Tetragonal MnCu5Al from first principles

This crystal was built from MnAu5Al (P4/mmm) by replacing Au by Cu.

Method
The DFT code relaxed the cell in PBEsol, with the DFT code's soft PAW datasets, plane waves to 420 eV, Gaussian smearing of 0.1 eV. A copy was also relaxed with the hybrid HSE06 and the machine-learned potential SevenNet-l3i5.

Computing times, on virtual CPUs of a shared AMD EPYC server
Method | k-points | One run
PBEsol | 6×6×6 | 1.7 min on 1 CPU
r2SCAN | 6×6×6 | 89 s on 1 CPU
HSE06 | 6×6×6 | 83 s on 16 CPUs
HSE12 | 6×6×6 | 2 min on 16 CPUs
SevenNet-l3i5 | n/a | under 1 s on 1 CPU
PBEsol+DMFT (w2dynamics) | 12×12×6 | not given
One run is the wall time to compute the 14-atom cell from scratch, at fixed geometry with those k-points, plus any analysis of its bands, orbitals and charges, which differs between methods. DMFT's k-points and times are for primitive cells, which can have fewer atoms, and one run covers its bands and all the iterations of its loop.

The cell's proportions changed by 32% as it relaxed. The formation energy's elemental references include antiferromagnetic fcc Mn. HSE06 tends to make a metal's bands too wide and its moments too large, so a GGA is often nearer to measurement. The density of states is a broadened average over interpolated bands, and can be 20% or more from the value at the Fermi level itself. Bulk MnCu5Al was computed with one antiparallel order, which can lower its symmetry. At its relaxed geometry under PBEsol, the parallel order ends about 55 meV per magnetic atom lower, so the moment, gap and stability given are not the ground state's.

Structure
The crystal is tetragonal (P4/mmm). Its 14-atom cell in POSCAR format:
MnCu5Al
1.0
-3.5082 -3.5082 0
-3.5082 3.5082 0
-3.5082 0 -7.4806
Al Mn Cu
2 2 10
Direct
0.75 0.25 0.5
0.25 0.75 0.5
0 0 0
0.5 0.5 0
0.5 0 0
0.8769 0.3769 0.7462
0.1231 0.6231 0.2538
0.8769 0.8769 0.7462
0.1231 0.1231 0.2538
0 0.5 0
0.3769 0.8769 0.7462
0.6231 0.1231 0.2538
0.3769 0.3769 0.7462
0.6231 0.6231 0.2538

Properties
Method | Formation energy (eV/atom) | Volume per atom (Å³) | Bulk modulus (GPa) | Density of states within 0.4 eV of E_F (states/eV per atom)
PBEsol | 0.159 | 13.15 | 124 | 0.51
HSE06 | 0.070 | 14.14 | n/a | 0.28
SevenNet-l3i5 | 0.074 | 13.42 | n/a | n/a

It has no band gap in PBEsol. It has none in HSE06 or HSE12 either. Dynamical mean-field theory (PBEsol+DMFT in w2dynamics; U = 6 eV and J = 0.76 eV on Mn d) describes the paramagnet at 600 K. Such results depend on U and J. The paramagnet is a metal whose carriers scatter strongly off the large moments of Mn, so no mass enhancement is given. It has unscreened d moments of up to 3.5 μB.

Stability
At 0 K, PBEsol finds no imaginary vibration at the zone centre, though SevenNet-l3i5 finds almost no stiffness against one strain. In PBEsol it is unstable against its elements.